Relaxed structures: CdGa2Se4

In CdGa2Se4, every Cd atom was replaced by Ca, Zn or Hg. Each began in the structure of CdGa2Se4, and the atoms and the lattice relaxed within its symmetry.

CdGa2Se4 (I-4), relaxed in PW91 (SIESTA):
{"group": "I-4", "cell": {"a": 5.834, "c": 11.002}, "sites": [["Cd", "2a", 0, 0, 0], ["Ga", "2b", 0, 0, 0.5], ["Ga", "2c", 0, 0.5, 0.25], ["Se", "8g", 0.2228, 0.2452, 0.6399]]}

CaGa2Se4 (I-4), relaxed in PBEsol (GPAW):
{"group": "I-4", "cell": {"a": 6.604, "c": 8.2}, "sites": [["Ca", "2a", 0, 0, 0], ["Ga", "2b", 0, 0, 0.5], ["Ga", "2c", 0, 0.5, 0.25], ["Se", "8g", 0.2116, 0.7807, 0.3383]]}

CaGa2Se4 (I-4), relaxed in PW91 (SIESTA):
{"group": "I-4", "cell": {"a": 6.638, "c": 8.651}, "sites": [["Ca", "2a", 0, 0, 0], ["Ga", "2b", 0, 0, 0.5], ["Ga", "2c", 0, 0.5, 0.25], ["Se", "8g", 0.2127, 0.779, 0.3431]]}

ZnGa2Se4 (I-4), relaxed in PBEsol (GPAW):
{"group": "I-4", "cell": {"a": 5.512, "c": 10.897}, "sites": [["Ga", "2b", 0, 0, 0.5], ["Ga", "2c", 0, 0.5, 0.25], ["Se", "8g", 0.231, 0.266, 0.6345], ["Zn", "2a", 0, 0, 0]]}

ZnGa2Se4 (I-4), relaxed in PW91 (SIESTA):
{"group": "I-4", "cell": {"a": 5.607, "c": 11.1}, "sites": [["Ga", "2b", 0, 0, 0.5], ["Ga", "2c", 0, 0.5, 0.25], ["Se", "8g", 0.2311, 0.2643, 0.6344], ["Zn", "2a", 0, 0, 0]]}

HgGa2Se4 (I-4), relaxed in PW91 (SIESTA):
{"group": "I-4", "cell": {"a": 5.813, "c": 11.04}, "sites": [["Ga", "2b", 0, 0, 0.5], ["Ga", "2c", 0, 0.5, 0.25], ["Hg", "2a", 0, 0, 0], ["Se", "8g", 0.2202, 0.2457, 0.641]]}

ZnGa2Se4 (I-4), held on the lattice of CdGa2Se4, relaxed in PBEsol (GPAW):
{"group": "I-4", "cell": {"a": 5.724, "c": 10.829}, "sites": [["Ga", "2b", 0, 0, 0.5], ["Ga", "2c", 0, 0.5, 0.25], ["Se", "8g", 0.2394, 0.2557, 0.632], ["Zn", "2a", 0, 0, 0]]}

ZnGa2Se4 (I-4), held on the lattice of CdGa2Se4, relaxed in PW91 (SIESTA):
{"group": "I-4", "cell": {"a": 5.834, "c": 11.002}, "sites": [["Ga", "2b", 0, 0, 0.5], ["Ga", "2c", 0, 0.5, 0.25], ["Se", "8g", 0.2394, 0.2543, 0.6322], ["Zn", "2a", 0, 0, 0]]}
